SrPtZn (P63/mmc)

SrPtZn was derived from BaPtZn (P63/mmc) by replacing Ba by Sr.

The geometry is from r2SCAN (our DFT code, 500 eV cutoff) under symmetry constraints. Values from the hybrid HSE06 (our DFT code) follow a separate relaxation.

Computing times, on virtual CPUs of a shared AMD EPYC server
Method | k-points | One run
r2SCAN (our DFT code) | 10×10×5 | 57 s on 1 CPU
SCAN (GPAW) | 10×10×5 | not given
HSE06 (our DFT code) | 8×8×4 | 65 s on 4 CPUs
HSE12 (our DFT code) | 8×8×4 | 55 s on 4 CPUs
One run is the wall time to compute the 6-atom cell from scratch, at fixed geometry with those k-points, plus any analysis of its bands, orbitals and charges, which differs between methods.

The plasma energy is the unscreened one, from the bands' slopes on the Fermi surface, which was sampled on a fine grid of its own, and not on the k-mesh. It is not the plasmon's energy, which is shifted by transitions between bands. Among metals that have been measured, Drude fits to optical data mostly come within 10% of such values for simple and noble metals. They are up to about 40% lower for transition metals and their compounds, and lower still for strongly correlated ones. The mean over directions is a root mean square. Spin-orbit coupling can matter with Pt: in tests on metals with 5d elements, it lowered the plasma energy by 5% typically and 17% at most. The resistivity is only the part that phonons cause in a perfect, ordered crystal, by the Boltzmann equation with harmonic phonons and no thermal expansion. In tests, half of 74 compounds measured 1.1 to 2 times r2SCAN's value, or 1.2 to 2.1 times PBEsol's, in part from their defects. A quarter measured more, carbides often several times as much, and a few about a third less than was computed. Spin-orbit coupling is left out, and can matter with Pt: in tests with Ta, W, Re, Ir and Pt, leaving it out put the resistivity 4 to 36% low. The mean over directions is the inverse of the mean conductivity, and is near a polycrystal's value. HSE06 tends to make a metal's bands too wide and its moments too large, so a GGA is often nearer to measurement.

Property | Method and value
Formation energy (eV/atom) | r2SCAN gives −0.778, HSE06 gives −0.748
Volume per atom (Å³) | r2SCAN gives 23.47, HSE06 gives 23.97
Resistivity from phonons at 300 K (mean over directions), in μΩ cm | r2SCAN gives 9.9
Drude plasma energy (mean over directions), in eV | r2SCAN gives 5.10

It has no band gap in r2SCAN. It has none in HSE06 or HSE12 either.

At 0 K, r2SCAN finds no imaginary vibration in a supercell of 192 atoms, though the machine-learned potential SevenNet-l3i5 finds it unstable, with imaginary vibration in a supercell of 24 atoms (down to 28i cm⁻¹).

The crystal is hexagonal (P63/mmc). Its primitive cell in POSCAR format:
SrPtZn
1.0
4.3655 0 0
-2.1827 3.7806 0
0 0 8.5308
Zn Sr Pt
2 2 2
Direct
0.3333 0.6667 0.75
0.6667 0.3333 0.25
0 0 0
0 0 0.5
0.3333 0.6667 0.25
0.6667 0.3333 0.75